Relaxed structures: Mg2CdZnO4

In Mg2CdZnO4, every O atom was replaced by S or Se. Each began in the structure of Mg2CdZnO4, and the atoms and the lattice relaxed within its symmetry.

Mg2CdZnO4 (R3m), relaxed in rVV10 (VASP):
{"group": "R3m", "cell": {"a": 3.109, "c": 30.995}, "sites": [["Cd", "3a", 0, 0, 0.2492], ["Mg", "3a", 0, 0, 0.4954], ["Mg", "3a", 0, 0, 0.7504], ["O", "3a", 0, 0, 0.1229], ["O", "3a", 0, 0, 0.3792], ["O", "3a", 0, 0, 0.6322], ["O", "3a", 0, 0, 0.8659], ["Zn", "3a", 0, 0, 0.0047]]}

Mg2CdZnO4 (R3m), relaxed in PBEsol+D3(BJ) (SIESTA):
{"group": "R3m", "cell": {"a": 3.051, "c": 30.287}, "sites": [["Cd", "3a", 0, 0, 0.2498], ["Mg", "3a", 0, 0, 0.496], ["Mg", "3a", 0, 0, 0.7498], ["O", "3a", 0, 0, 0.1228], ["O", "3a", 0, 0, 0.3779], ["O", "3a", 0, 0, 0.6323], ["O", "3a", 0, 0, 0.8671], ["Zn", "3a", 0, 0, 0.0042]]}

Mg2CdZnS4 (R3m), relaxed in PBEsol+D3(BJ) (SIESTA):
{"group": "R3m", "cell": {"a": 3.645, "c": 35.811}, "sites": [["Cd", "3a", 0, 0, 0.2511], ["Mg", "3a", 0, 0, 0.4984], ["Mg", "3a", 0, 0, 0.749], ["S", "3a", 0, 0, 0.1236], ["S", "3a", 0, 0, 0.3738], ["S", "3a", 0, 0, 0.6299], ["S", "3a", 0, 0, 0.8727], ["Zn", "3a", 0, 0, 0.0017]]}

Mg2CdZnSe4 (R3m), unstable to distortion according to a learned potential, relaxed in r2SCAN (our DFT code):
{"group": "R3m", "cell": {"a": 3.88, "c": 38.109}, "sites": [["Cd", "3a", 0, 0, 0.251], ["Mg", "3a", 0, 0, 0.4986], ["Mg", "3a", 0, 0, 0.7492], ["Se", "3a", 0, 0, 0.1238], ["Se", "3a", 0, 0, 0.3739], ["Se", "3a", 0, 0, 0.6294], ["Se", "3a", 0, 0, 0.8729], ["Zn", "3a", 0, 0, 0.0014]]}

Mg2CdZnSe4 (R3m), unstable to distortion according to a learned potential, relaxed in PBEsol (our DFT code):
{"group": "R3m", "cell": {"a": 3.854, "c": 37.836}, "sites": [["Cd", "3a", 0, 0, 0.7489], ["Mg", "3a", 0, 0, 0.251], ["Mg", "3a", 0, 0, 0.5013], ["Se", "3a", 0, 0, 0.1267], ["Se", "3a", 0, 0, 0.3705], ["Se", "3a", 0, 0, 0.6267], ["Se", "3a", 0, 0, 0.8762], ["Zn", "3a", 0, 0, 0.9988]]}

Mg2CdZnSe4 (R3m), unstable to distortion according to a learned potential, relaxed in rVV10 (VASP):
{"group": "R3m", "cell": {"a": 3.942, "c": 38.703}, "sites": [["Cd", "3a", 0, 0, 0.2506], ["Mg", "3a", 0, 0, 0.4983], ["Mg", "3a", 0, 0, 0.7495], ["Se", "3a", 0, 0, 0.1238], ["Se", "3a", 0, 0, 0.3747], ["Se", "3a", 0, 0, 0.6294], ["Se", "3a", 0, 0, 0.8721], ["Zn", "3a", 0, 0, 0.0016]]}

Mg2CdZnSe4 (R3m), unstable to distortion according to a learned potential, relaxed in PBEsol+D3(BJ) (SIESTA):
{"group": "R3m", "cell": {"a": 3.828, "c": 37.58}, "sites": [["Cd", "3a", 0, 0, 0.749], ["Mg", "3a", 0, 0, 0.251], ["Mg", "3a", 0, 0, 0.5012], ["Se", "3a", 0, 0, 0.1266], ["Se", "3a", 0, 0, 0.3707], ["Se", "3a", 0, 0, 0.6265], ["Se", "3a", 0, 0, 0.8762], ["Zn", "3a", 0, 0, 0.9988]]}
